Relaxed structures: Ge3C

Films of Ge3C were cut with (010) or (100) faces. Each has the bulk's composition, and bare surfaces. The in-plane lattice was held at the bulk's, and all atoms relaxed.

Ge3C (Imm2), relaxed in r2SCAN:
{"group": "Imm2", "cell": {"a": 3.634, "b": 11.969, "c": 6.336}, "sites": [["C", "4d", 0, 0.432, 0.3393], ["Ge", "4d", 0, 0.0964, 0.3306], ["Ge", "4d", 0, 0.1355, 0.7003], ["Ge", "4d", 0, 0.3428, 0.6299]]}

Ge3C (Imm2), relaxed in PBEsol:
{"group": "Imm2", "cell": {"a": 3.722, "b": 11.779, "c": 6.277}, "sites": [["C", "4d", 0, 0.4349, 0.3369], ["Ge", "4d", 0, 0.0999, 0.3284], ["Ge", "4d", 0, 0.131, 0.7094], ["Ge", "4d", 0, 0.3409, 0.6253]]}

The (010) surface of Ge3C (Imm2), 11.8 Å film, relaxed in r2SCAN:
16
Lattice="3.6349 0 0 0 6.3353 0 0 0 22.6391" pbc="T T F"
Ge 0 2.963 6.264
Ge 1.817 1.075 6.65
Ge 1.817 4.876 6.898
C 0 4.2 7.922
Ge 1.817 0.932 9.09
C 0 4.105 9.411
Ge 0 2.172 10.06
Ge 1.817 5.019 10.122
Ge 0 1.851 12.517
Ge 1.817 5.339 12.579
C 1.817 0.937 13.228
Ge 0 4.099 13.549
C 1.817 1.033 14.717
Ge 0 1.708 15.741
Ge 0 4.243 15.989
Ge 1.817 6.13 16.376

The (010) surface of Ge3C (Imm2), 11.8 Å film, relaxed in PBEsol:
16
Lattice="3.7221 0 0 0 6.2765 0 0 0 22.6391" pbc="T T F"
Ge 0 2.959 6.286
Ge 1.861 1.093 6.616
Ge 1.861 4.84 6.951
C 0 4.17 7.957
Ge 1.861 0.917 9.069
C 0 4.064 9.418
Ge 0 2.124 10.053
Ge 1.861 4.94 10.124
Ge 0 1.802 12.515
Ge 1.861 5.262 12.586
C 1.861 0.926 13.221
Ge 0 4.055 13.57
C 1.861 1.031 14.682
Ge 0 1.701 15.688
Ge 0 4.232 16.023
Ge 1.861 6.097 16.353

The (100) surface of Ge3C (Imm2), 9.3 Å film, relaxed in r2SCAN:
40
Lattice="11.968 0 0 0 6.3353 0 0 0 20.4422" pbc="T T F"
Ge 4.015 0.327 6.095
Ge 7.953 0.327 6.095
Ge 1.411 0.118 6.202
Ge 10.557 0.118 6.202
Ge 4.8 4.434 6.868
Ge 7.168 4.434 6.868
C 0.668 1.691 7.177
C 11.3 1.691 7.177
Ge 4.054 1.674 8.231
Ge 7.914 1.674 8.231
Ge 1.223 4.99 8.234
Ge 10.745 4.99 8.234
Ge 1.724 2.607 8.572
Ge 10.244 2.607 8.572
C 5.254 3.28 8.563
C 6.714 3.28 8.563
Ge 4.153 0.21 10.221
Ge 7.815 0.21 10.221
C 0.774 1.823 10.221
C 11.194 1.823 10.221
Ge 4.38 4.082 10.221
Ge 7.588 4.082 10.221
Ge 1.698 6.324 10.221
Ge 10.27 6.324 10.221
Ge 1.724 2.607 11.87
Ge 10.244 2.607 11.87
C 5.254 3.28 11.879
C 6.714 3.28 11.879
Ge 4.054 1.674 12.211
Ge 7.914 1.674 12.211
Ge 1.223 4.99 12.208
Ge 10.745 4.99 12.208
C 0.668 1.691 13.265
C 11.3 1.691 13.265
Ge 4.8 4.434 13.574
Ge 7.168 4.434 13.574
Ge 1.411 0.118 14.24
Ge 10.557 0.118 14.24
Ge 4.015 0.327 14.347
Ge 7.953 0.327 14.347

The (100) surface of Ge3C (Imm2), 9.3 Å film, relaxed in PBEsol:
40
Lattice="11.779 0 0 0 6.2765 0 0 0 20.4422" pbc="T T F"
Ge 4.068 0.303 6.103
Ge 7.711 0.303 6.103
Ge 1.427 0.172 6.152
Ge 10.352 0.172 6.152
Ge 4.681 4.288 6.881
Ge 7.098 4.288 6.881
C 0.669 1.717 7.168
C 11.11 1.717 7.168
Ge 4.009 1.611 8.241
Ge 7.77 1.611 8.241
Ge 1.238 5.015 8.206
Ge 10.541 5.015 8.206
Ge 1.721 2.623 8.582
Ge 10.058 2.623 8.582
C 5.17 3.229 8.604
C 6.609 3.229 8.604
Ge 1.735 0.047 10.221
Ge 10.044 0.047 10.221
Ge 4.311 0.159 10.221
Ge 7.468 0.159 10.221
C 0.759 1.86 10.221
C 11.02 1.86 10.221
Ge 4.157 3.952 10.221
Ge 7.622 3.952 10.221
C 5.17 3.229 11.838
C 6.609 3.229 11.838
Ge 1.721 2.623 11.86
Ge 10.058 2.623 11.86
Ge 4.009 1.611 12.201
Ge 7.77 1.611 12.201
Ge 1.238 5.015 12.236
Ge 10.541 5.015 12.236
C 0.669 1.717 13.274
C 11.11 1.717 13.274
Ge 4.681 4.288 13.561
Ge 7.098 4.288 13.561
Ge 1.427 0.172 14.29
Ge 10.352 0.172 14.29
Ge 4.068 0.303 14.339
Ge 7.711 0.303 14.339
